Relaxed structures: Pd3Sn

Films of Pd3Sn with (111) faces were cut to different thicknesses. Each has the bulk's composition, and bare surfaces. The in-plane lattice was held at the bulk's, and all atoms relaxed.

The (111) surface of Pd3Sn (Pm-3m), 6.9 Å film, relaxed in r2SCAN (VASP):
12
Lattice="5.6678 0 0 -2.8339 4.9085 0 0 0 17.5907" pbc="T T F"
Pd 1.415 0.817 6.538
Pd 4.253 0.817 6.538
Sn 0 3.272 6.485
Pd 2.834 3.275 6.538
Pd 0 1.636 8.795
Sn 2.834 1.636 8.795
Pd -1.417 4.09 8.795
Pd 1.417 4.09 8.795
Sn 0 0 11.106
Pd -1.415 2.456 11.053
Pd 1.415 2.456 11.053
Pd 0 4.906 11.053

The (111) surface of Pd3Sn (Pm-3m), 6.9 Å film, relaxed in PBEsol (GPAW):
12
Lattice="5.623 0 0 -2.8115 4.8697 0 0 0 17.5907" pbc="T T F"
Sn 0 3.246 6.495
Pd 1.403 0.81 6.553
Pd 4.22 0.81 6.553
Pd 2.811 3.25 6.553
Pd 0 1.623 8.795
Sn 2.811 1.623 8.795
Pd -1.406 4.058 8.795
Pd 1.406 4.058 8.795
Pd -1.403 2.437 11.038
Pd 1.403 2.437 11.038
Pd 0 4.866 11.038
Sn 0 0 11.096

The (111) surface of Pd3Sn (Pm-3m), 9.2 Å film, relaxed in r2SCAN (VASP):
16
Lattice="5.6678 0 0 -2.8339 4.9085 0 0 0 19.8861" pbc="T T F"
Pd 1.415 0.817 6.522
Pd 4.253 0.817 6.522
Sn 0 3.272 6.479
Pd 2.834 3.274 6.522
Pd 0 1.634 8.803
Sn 2.834 1.636 8.761
Pd -1.419 4.091 8.803
Pd 1.419 4.091 8.803
Sn 0 0 11.125
Pd 2.834 0.002 11.083
Pd 1.419 2.453 11.083
Pd 4.249 2.453 11.083
Pd 1.419 0.819 13.364
Pd 4.249 0.819 13.364
Sn 0 3.272 13.407
Pd 2.834 3.27 13.364

The (111) surface of Pd3Sn (Pm-3m), 9.2 Å film, relaxed in PBEsol (GPAW):
16
Lattice="5.623 0 0 -2.8115 4.8697 0 0 0 19.8861" pbc="T T F"
Pd 1.402 0.81 6.548
Pd 4.221 0.81 6.548
Sn 0 3.246 6.5
Pd 2.811 3.25 6.548
Pd 0 1.622 8.811
Sn 2.811 1.623 8.777
Pd -1.406 4.058 8.811
Pd 1.406 4.058 8.811
Sn 0 0 11.109
Pd 2.811 0.001 11.075
Pd 1.406 2.434 11.075
Pd 4.216 2.434 11.075
Pd 1.409 0.813 13.338
Pd 4.214 0.813 13.338
Pd 2.811 3.243 13.338
Sn 0 3.246 13.386

The (111) surface of Pd3Sn (Pm-3m), 11.5 Å film, relaxed in r2SCAN (VASP):
20
Lattice="5.6678 0 0 -2.8339 4.9085 0 0 0 22.1815" pbc="T T F"
Pd 1.414 0.817 6.513
Pd 4.253 0.817 6.513
Sn 0 3.272 6.463
Pd 2.834 3.275 6.513
Pd 0 1.638 8.787
Sn 2.834 1.636 8.767
Pd -1.415 4.089 8.787
Pd 1.415 4.089 8.787
Sn 0 0 11.091
Pd 2.834 0 11.091
Pd -1.417 2.454 11.091
Pd 1.417 2.454 11.091
Pd 1.419 0.819 13.395
Pd 4.249 0.819 13.395
Sn 0 3.272 13.415
Pd 2.834 3.27 13.395
Pd 0 1.633 15.669
Sn 2.834 1.636 15.719
Pd -1.42 4.092 15.669
Pd 1.42 4.092 15.669

The (111) surface of Pd3Sn (Pm-3m), 11.5 Å film, relaxed in PBEsol (GPAW):
20
Lattice="5.623 0 0 -2.8115 4.8697 0 0 0 22.1815" pbc="T T F"
Pd 1.402 0.809 6.547
Pd 4.221 0.809 6.547
Sn 0 3.246 6.499
Pd 2.811 3.251 6.547
Pd 0 1.626 8.806
Sn 2.811 1.623 8.785
Pd -1.404 4.057 8.806
Pd 1.404 4.057 8.806
Sn 0 0 11.091
Pd 2.811 0 11.091
Pd -1.406 2.435 11.091
Pd 1.406 2.435 11.091
Pd 1.408 0.813 13.375
Pd 4.215 0.813 13.375
Sn 0 3.246 13.396
Pd 2.811 3.244 13.375
Pd 0 1.619 15.634
Pd -1.409 4.06 15.634
Pd 1.409 4.06 15.634
Sn 2.811 1.623 15.682

The (111) surface of Pd3Sn (Pm-3m), 13.8 Å film, relaxed in r2SCAN (VASP):
24
Lattice="5.6678 0 0 -2.8339 4.9085 0 0 0 24.4769" pbc="T T F"
Pd 1.414 0.816 6.495
Pd 4.254 0.816 6.495
Sn 0 3.272 6.462
Pd 2.834 3.276 6.495
Sn 2.834 1.636 8.732
Pd 0 1.633 8.785
Pd -1.42 4.092 8.785
Pd 1.42 4.092 8.785
Sn 0 0 11.121
Pd 2.834 0.009 11.069
Pd 1.425 2.45 11.069
Pd 4.243 2.45 11.069
Pd 1.425 0.823 13.408
Pd 4.243 0.823 13.408
Sn 0 3.272 13.355
Pd 2.834 3.263 13.408
Pd 0 1.639 15.692
Sn 2.834 1.636 15.745
Pd -1.414 4.089 15.692
Pd 1.414 4.089 15.692
Sn 0 0 18.015
Pd -1.414 2.456 17.982
Pd 1.414 2.456 17.982
Pd 0 4.905 17.982

The (111) surface of Pd3Sn (Pm-3m), 13.8 Å film, relaxed in PBEsol (GPAW):
24
Lattice="5.623 0 0 -2.8115 4.8697 0 0 0 24.4769" pbc="T T F"
Pd 1.402 0.809 6.539
Pd 4.221 0.809 6.539
Sn 0 3.246 6.498
Pd 2.811 3.251 6.539
Pd 0 1.622 8.809
Sn 2.811 1.623 8.77
Pd -1.407 4.059 8.809
Pd 1.407 4.059 8.809
Sn 0 0 11.119
Pd 2.811 0.007 11.082
Pd 1.412 2.431 11.082
Pd 4.211 2.431 11.082
Pd 1.412 0.815 13.395
Pd 4.211 0.815 13.395
Sn 0 3.246 13.358
Pd 2.811 3.239 13.395
Pd 0 1.625 15.668
Sn 2.811 1.623 15.707
Pd -1.404 4.057 15.668
Pd 1.404 4.057 15.668
Pd -1.402 2.437 17.938
Pd 1.402 2.437 17.938
Pd 0 4.865 17.938
Sn 0 0 17.979
